Relaxed structures: HfTiO4

A uniaxial stress strained HfTiO4 along [010]. Positive strain is tensile. Indices refer to the conventional cell of the ordered crystal (C2/m). On the tetragonal axes of the simpler crystal in which Ti and Hf aren't told apart, [010] is of the type <100>. The atoms and the rest of the lattice relaxed, so that the only stress is the imposed one.

HfTiO4 (C2/m), -3% uniaxial strain along [010], relaxed in PBEsol (Quantum ESPRESSO):
{"group": "C2/m", "cell": {"a": 11.046, "b": 3.8, "c": 7.71, "beta": 111.28}, "sites": [["Hf", "4i", 0.1208, 0, 0.4324], ["O", "4i", 0.077, 0, 0.1537], ["O", "4i", 0.0801, 0, 0.6782], ["O", "4i", 0.174, 0.5, 0.4895], ["O", "4i", 0.1757, 0.5, 0.967], ["Ti", "4i", 0.1294, 0, 0.9449]]}

HfTiO4 (C2/m), -1.5% uniaxial strain along [010], relaxed in PBEsol (Quantum ESPRESSO):
{"group": "C2/m", "cell": {"a": 10.903, "b": 3.859, "c": 7.703, "beta": 110.7}, "sites": [["Hf", "4i", 0.1215, 0, 0.4302], ["O", "4i", 0.0783, 0, 0.1524], ["O", "4i", 0.0821, 0, 0.6772], ["O", "4i", 0.1712, 0.5, 0.4726], ["O", "4i", 0.1751, 0.5, 0.9628], ["Ti", "4i", 0.1313, 0, 0.9442]]}

HfTiO4 (C2/m), +1.5% uniaxial strain along [010], relaxed in PBEsol (Quantum ESPRESSO):
{"group": "C2/m", "cell": {"a": 10.728, "b": 3.977, "c": 7.682, "beta": 110.67}, "sites": [["Hf", "4i", 0.1239, 0, 0.4308], ["O", "4i", 0.0814, 0, 0.1526], ["O", "4i", 0.0839, 0, 0.6773], ["O", "4i", 0.1676, 0.5, 0.4598], ["O", "4i", 0.1741, 0.5, 0.9605], ["Ti", "4i", 0.1346, 0, 0.9456]]}

HfTiO4 (C2/m), +3% uniaxial strain along [010], relaxed in PBEsol (Quantum ESPRESSO):
{"group": "C2/m", "cell": {"a": 10.67, "b": 4.036, "c": 7.67, "beta": 110.79}, "sites": [["Hf", "4i", 0.1251, 0, 0.4316], ["O", "4i", 0.0829, 0, 0.1532], ["O", "4i", 0.0845, 0, 0.6776], ["O", "4i", 0.1662, 0.5, 0.4581], ["O", "4i", 0.1738, 0.5, 0.9603], ["Ti", "4i", 0.136, 0, 0.9464]]}

HfTiO4 (C2/m), +3% uniaxial strain along [010], other dimensions held, relaxed in PBEsol (Quantum ESPRESSO):
{"group": "C2/m", "cell": {"a": 10.801, "b": 4.036, "c": 7.693, "beta": 110.57}, "sites": [["Hf", "4i", 0.1251, 0, 0.4317], ["O", "4i", 0.0825, 0, 0.677], ["O", "4i", 0.0832, 0, 0.1528], ["O", "4i", 0.1679, 0.5, 0.4588], ["O", "4i", 0.1757, 0.5, 0.961], ["Ti", "4i", 0.1362, 0, 0.9467]]}
